Relaxed structures: SnGe

In SnGe, one Ge atom in 15 (site 3 of 5) was replaced by P or As. All runs used one cell of 30 atoms, in which the atoms and the lattice relaxed.

SnGe (Imm2), relaxed in r2SCAN (our DFT code):
{"group": "Imm2", "cell": {"a": 4.324, "b": 4.331, "c": 30.826}, "sites": [["Ge", "2a", 0, 0, 0.0409], ["Ge", "2a", 0, 0, 0.4539], ["Ge", "2b", 0, 0.5, 0.4974], ["Ge", "2b", 0, 0.5, 0.6973], ["Ge", "2b", 0, 0.5, 0.9104], ["Sn", "2a", 0, 0, 0.2472], ["Sn", "2a", 0, 0, 0.6477], ["Sn", "2a", 0, 0, 0.8606], ["Sn", "2b", 0, 0.5, 0.0906], ["Sn", "2b", 0, 0.5, 0.3039]]}

SnGe (Imm2), relaxed in LDA (CP2K):
{"group": "Imm2", "cell": {"a": 4.249, "b": 4.254, "c": 30.15}, "sites": [["Ge", "2a", 0, 0, 0.0412], ["Ge", "2a", 0, 0, 0.4538], ["Ge", "2b", 0, 0.5, 0.4974], ["Ge", "2b", 0, 0.5, 0.6975], ["Ge", "2b", 0, 0.5, 0.91], ["Sn", "2a", 0, 0, 0.2475], ["Sn", "2a", 0, 0, 0.6476], ["Sn", "2a", 0, 0, 0.86], ["Sn", "2b", 0, 0.5, 0.0911], ["Sn", "2b", 0, 0.5, 0.3038]]}

P substituting for Ge (site 3 of 5) in SnGe (Imm2), 1 in 15, relaxed in r2SCAN (our DFT code):
30
Lattice="4.3198 4.3684 0 4.3188 -8.736 0 2.1599 2.1842 -15.282" pbc="T T T"
Ge 4.311 -2.192 -14.07
Ge 8.647 -2.175 -14.07
P 4.32 2.184 -14.067
Sn 6.479 -2.184 -12.522
Sn 2.192 2.197 -12.546
Sn 6.447 2.172 -12.546
Sn 6.509 -4.357 -10.789
Sn 6.45 -0.01 -10.789
Sn 6.48 4.369 -10.809
Ge 4.319 -4.368 -9.281
Ge 4.305 -0.012 -9.245
Ge 4.334 4.38 -9.245
Sn 4.321 -2.198 -7.735
Sn 8.637 -2.17 -7.735
Sn 4.32 2.184 -7.732
Sn 6.474 -6.543 -5.977
Sn 6.479 -2.184 -5.981
Sn 6.484 2.175 -5.977
Sn 2.16 0 -4.252
Sn 6.472 -4.362 -4.246
Sn 6.486 -0.005 -4.246
Ge 4.319 -4.368 -2.689
Ge 4.327 0.009 -2.711
Ge 4.312 4.36 -2.711
Ge 4.314 -6.572 -1.393
Ge 4.324 -2.164 -1.393
Ge 4.32 2.184 -1.38
Ge 6.479 -2.184 -0.081
Ge 2.165 -2.172 -0.045
Ge 2.155 2.173 -0.045

P substituting for Ge (site 3 of 5) in SnGe (Imm2), 1 in 15, relaxed in PBE (our DFT code) (doubtful: it relaxed to a cell whose proportions differ from the given one's by over 8%):
30
Lattice="4.3834 4.4183 0 4.3809 -8.8344 0 2.1917 2.2092 -15.5286" pbc="T T T"
Ge 4.374 -2.209 -14.291
Ge 8.773 -2.207 -14.291
P 4.383 2.21 -14.278
Sn 6.573 -2.208 -12.719
Sn 2.227 2.223 -12.744
Sn 6.539 2.196 -12.744
Sn 6.604 -4.405 -10.958
Sn 6.543 -0.01 -10.958
Sn 6.575 4.419 -10.979
Ge 4.382 -4.417 -9.432
Ge 4.367 -0.011 -9.393
Ge 4.399 4.43 -9.393
Sn 4.384 -2.222 -7.858
Sn 8.763 -2.193 -7.858
Sn 4.383 2.21 -7.852
Sn 6.566 -6.617 -6.077
Sn 6.573 -2.208 -6.083
Sn 6.581 2.201 -6.077
Sn 6.563 -4.41 -4.319
Sn 2.191 0 -4.322
Sn 6.584 -0.005 -4.319
Ge 8.752 -4.426 -2.764
Ge 4.395 0.011 -2.764
Ge 4.382 -4.417 -2.737
Ge 4.374 -6.649 -1.418
Ge 4.39 -2.184 -1.418
Ge 4.383 2.21 -1.404
Ge 2.197 -2.181 -0.051
Ge 6.573 -2.208 -0.084
Ge 2.185 2.182 -0.051

P substituting for Ge (site 3 of 5) in SnGe (Imm2), 1 in 15, relaxed in LDA (CP2K):
30
Lattice="4.246 4.2929 0 4.2451 -8.585 0 2.123 2.1464 -14.9255" pbc="T T T"
Ge 4.24 -2.155 -13.737
Ge 8.497 -2.136 -13.737
P 4.246 2.147 -13.733
Sn 6.368 -2.146 -12.216
Sn 6.343 2.135 -12.239
Sn 2.149 2.158 -12.239
Sn 6.369 4.293 -10.56
Sn 6.397 -4.283 -10.541
Sn 6.34 -0.009 -10.541
Ge 4.245 -4.292 -9.059
Ge 4.232 -0.011 -9.026
Ge 4.26 4.304 -9.026
Sn 4.247 -2.159 -7.544
Sn 8.49 -2.133 -7.544
Sn 4.246 2.147 -7.54
Sn 6.363 -6.43 -5.84
Sn 6.368 -2.146 -5.844
Sn 6.374 2.138 -5.84
Sn 6.361 -4.286 -4.161
Sn 2.123 0 -4.167
Sn 6.376 -0.006 -4.161
Ge 4.254 0.009 -2.658
Ge 4.238 4.284 -2.658
Ge 4.245 -4.292 -2.635
Ge 4.241 -6.46 -1.365
Ge 4.25 -2.125 -1.365
Ge 4.246 2.147 -1.35
Ge 6.368 -2.146 -0.079
Ge 2.128 -2.138 -0.044
Ge 2.118 2.138 -0.044

As substituting for Ge (site 3 of 5) in SnGe (Imm2), 1 in 15, relaxed in r2SCAN (our DFT code):
30
Lattice="4.3306 4.3776 0 4.33 -8.7548 0 2.1653 2.1888 -15.3325" pbc="T T T"
Ge 4.33 -2.215 -14.112
Ge 8.661 -2.162 -14.112
As 4.331 2.189 -14.108
Sn 6.496 -2.189 -12.564
Sn 6.473 -6.555 -12.537
Sn 6.518 2.178 -12.537
Sn 6.514 -4.356 -10.807
Sn 6.477 -0.021 -10.807
Sn 6.496 4.378 -10.81
Ge 4.33 -4.377 -9.289
Ge 4.324 -0.007 -9.264
Ge 4.337 4.385 -9.264
Sn 4.329 -2.199 -7.751
Sn 8.662 -2.178 -7.751
Sn 4.331 2.189 -7.751
Sn 6.495 -6.56 -5.998
Sn 6.496 -2.189 -6.001
Sn 6.496 2.183 -5.998
Sn 6.497 -4.374 -4.269
Sn 2.165 0 -4.277
Sn 6.494 -0.003 -4.269
Ge 4.33 -4.377 -2.728
Ge 4.329 0 -2.731
Ge 4.332 4.377 -2.731
Ge 4.322 -6.57 -1.418
Ge 4.339 -2.184 -1.418
Ge 4.331 2.189 -1.415
Ge 6.492 -6.511 -0.09
Ge 2.169 -2.244 -0.09
Ge 6.496 -2.189 -0.091

As substituting for Ge (site 3 of 5) in SnGe (Imm2), 1 in 15, relaxed in PBE (our DFT code) (doubtful: it relaxed to a cell whose proportions differ from the given one's by over 8%):
30
Lattice="4.395 4.4279 0 4.393 -8.8541 0 2.1975 2.214 -15.5802" pbc="T T T"
Ge 4.395 -2.233 -14.333
Ge 8.787 -2.192 -14.333
As 4.395 2.214 -14.319
Sn 6.591 -2.213 -12.761
Sn 6.566 -6.629 -12.733
Sn 6.617 2.203 -12.733
Sn 6.609 -4.404 -10.976
Sn 6.573 -0.021 -10.976
Sn 6.592 4.428 -10.978
Ge 4.394 -4.427 -9.439
Ge 4.388 -0.005 -9.413
Ge 4.401 4.434 -9.413
Sn 4.392 -2.222 -7.875
Sn 8.79 -2.203 -7.875
Sn 4.395 2.214 -7.871
Sn 6.588 -6.635 -6.099
Sn 6.591 -2.213 -6.104
Sn 6.594 2.209 -6.099
Sn 6.589 -4.422 -4.343
Sn 2.197 0 -4.348
Sn 6.593 -0.003 -4.343
Ge 4.394 -4.427 -2.777
Ge 4.396 0.002 -2.786
Ge 4.393 4.427 -2.786
Ge 4.382 -6.648 -1.444
Ge 4.406 -2.206 -1.444
Ge 4.395 2.214 -1.442
Ge 6.585 -6.597 -0.098
Ge 2.202 -2.256 -0.098
Ge 6.591 -2.213 -0.093

As substituting for Ge (site 3 of 5) in SnGe (Imm2), 1 in 15, relaxed in LDA (CP2K):
30
Lattice="4.2568 4.3016 0 4.2569 -8.6034 0 2.1284 2.1508 -14.9776" pbc="T T T"
Ge 4.258 -2.18 -13.777
Ge 8.513 -2.122 -13.777
As 4.257 2.151 -13.779
Sn 6.385 -2.151 -12.258
Sn 6.362 -6.442 -12.233
Sn 6.409 2.14 -12.233
Sn 6.402 -4.282 -10.559
Sn 6.368 -0.019 -10.559
Sn 6.385 4.302 -10.562
Ge 4.257 -4.302 -9.068
Ge 4.251 -0.007 -9.045
Ge 4.262 4.308 -9.045
Sn 4.255 -2.16 -7.561
Sn 8.515 -2.142 -7.561
Sn 4.257 2.151 -7.56
Sn 6.385 -6.446 -5.862
Sn 6.385 -2.151 -5.865
Sn 6.385 2.144 -5.862
Sn 6.387 -4.298 -4.184
Sn 2.128 0 -4.193
Sn 6.384 -0.004 -4.184
Ge 4.257 -4.302 -2.675
Ge 4.255 0 -2.679
Ge 4.259 4.302 -2.679
Ge 4.248 -6.457 -1.391
Ge 4.265 -2.147 -1.391
Ge 4.257 2.151 -1.388
Ge 6.381 -6.392 -0.09
Ge 2.132 -2.212 -0.09
Ge 6.385 -2.151 -0.09
